Relaxed structures: PbTiO3

Hydrostatic pressure was applied to PbTiO3. The atoms and the lattice relaxed at each pressure.

PbTiO3 (Pm-3m), at 2.5 GPa, relaxed in PBEsol (ABINIT):
{"group": "Pm-3m", "cell": {"a": 3.902}, "sites": [["O", "3c", 0, 0.5, 0.5], ["Pb", "1a", 0, 0, 0], ["Ti", "1b", 0.5, 0.5, 0.5]]}

PbTiO3 (Pm-3m), at 5 GPa, relaxed in PBEsol (ABINIT):
{"group": "Pm-3m", "cell": {"a": 3.886}, "sites": [["O", "3c", 0, 0.5, 0.5], ["Pb", "1a", 0, 0, 0], ["Ti", "1b", 0.5, 0.5, 0.5]]}

PbTiO3 (Pm-3m), at 7.5 GPa, relaxed in PBEsol (ABINIT):
{"group": "Pm-3m", "cell": {"a": 3.871}, "sites": [["O", "3c", 0, 0.5, 0.5], ["Pb", "1a", 0, 0, 0], ["Ti", "1b", 0.5, 0.5, 0.5]]}

PbTiO3 (Pm-3m), at 10 GPa, relaxed in PBEsol (ABINIT):
{"group": "Pm-3m", "cell": {"a": 3.857}, "sites": [["O", "3c", 0, 0.5, 0.5], ["Pb", "1a", 0, 0, 0], ["Ti", "1b", 0.5, 0.5, 0.5]]}
